Nb2Ni2GeSi3 (Pm)

This crystal was built from Ti2Ni2GeSi3 (Pm; itself made from NiSi by substitution) by replacing Ti by Nb.

Method
We optimised the atoms and lattice with plane-wave PBE in VASP, keeping the symmetry. For comparison we relaxed it with the machine-learned potential SevenNet-l3i5.

Computing times, on virtual CPUs of a shared server
Method | k-points | One run
PBE (VASP) | 6×12×5 | 3.3 min on 2 CPUs
r2SCAN (VASP) | 6×12×5 | 4.6 min on 6 CPUs
SevenNet-l3i5 | n/a | 1.4 s on 1 CPU
One run is the wall time to compute the 8-atom cell from scratch, at fixed geometry with those k-points, plus any analysis of its bands, orbitals and charges, which differs between methods.

The density of states is a broadened average over interpolated bands, and can be 20% or more from the value at the Fermi level itself. The properties listed below are for a state with no moment on Ni.

Properties
Property | Method and value
Formation energy (eV/atom) | PBE gives −0.338, SevenNet-l3i5 gives −0.406
Volume per atom (Å³) | PBE gives 14.45, SevenNet-l3i5 gives 14.81
Bulk modulus (GPa) | SevenNet-l3i5 gives 140
Density of states at E_F (states/eV per atom) | PBE gives 0.46

It has no band gap in PBE, and the states at the Fermi level are mainly Nb d and Ni d.

Stability
At 0 K, SevenNet-l3i5 finds no imaginary vibration in a supercell of 16 atoms.

Structure
{"space_group": "Pm (No. 6)", "abc_angstrom": [5.991, 2.922, 6.608], "angles": [90, 91.13, 90], "sites": [["Si", "1b", 0.8219, 0.5, 0.5757], ["Si", "1a", 0.1759, 0, 0.502], ["Si", "1a", 0.6792, 0, 0.0201], ["Nb", "1b", 0.4891, 0.5, 0.3061], ["Nb", "1b", 0.0069, 0.5, 0.1995], ["Ni", "1a", 0.5231, 0, 0.6731], ["Ni", "1a", 0.9876, 0, 0.8164], ["Ge", "1b", 0.3163, 0.5, 0.9071]]}